Nb2OSe3 (P3m1)

Nb2OSe3 was derived from Nb2SSe3 (P3m1) by replacing S by O.

How was it computed?
Structure relaxed by r2SCAN+D3(BJ) in a DFT program. Relaxed separately: rVV10.

Computing times, on virtual CPUs of a shared Intel Xeon server
Method | k-points | One run
r2SCAN+D3(BJ) | 12×12×3 | 4 min on 1 CPU
rVV10 | 12×12×3 | 1.9 min on 1 CPU
One run is the wall time to compute the 6-atom cell from scratch, at fixed geometry with those k-points, plus any analysis of its bands, orbitals and charges, which differs between methods.

The density of states is a broadened average over interpolated bands, and can be 20% or more from the value at the Fermi level itself.

Where are the atoms?
The crystal is trigonal (P3m1). Its primitive cell in fractional coordinates:
a, b, c = 3.326, 3.326, 12.019 Å; α, β, γ = 90°, 90°, 120°
O 0.6667 0.3333 0.3836
Se 0.3333 0.6667 0.1563
Se 0.3333 0.6667 0.8722
Se 0.6667 0.3333 0.609
Nb 0 0 0.0139
Nb 0 0 0.4606

What does the calculation predict?
Property | Method and value
Formation energy (eV/atom) | r2SCAN+D3(BJ) gives −1.241, rVV10 gives −1.110
Volume per atom (Å³) | r2SCAN+D3(BJ) gives 19.19, rVV10 gives 19.88
Density of states at E_F (states/eV per atom) | r2SCAN+D3(BJ) gives 0.95, rVV10 gives 1.01
Highest phonon at Γ (cm⁻¹) | r2SCAN+D3(BJ) gives 465, rVV10 gives 432

It has no band gap in r2SCAN+D3(BJ), and the states at the Fermi level are mainly Nb d.

What is known of its stability?
At 0 K, r2SCAN+D3(BJ) finds it unstable, with imaginary vibration at the zone centre (down to 586i cm⁻¹).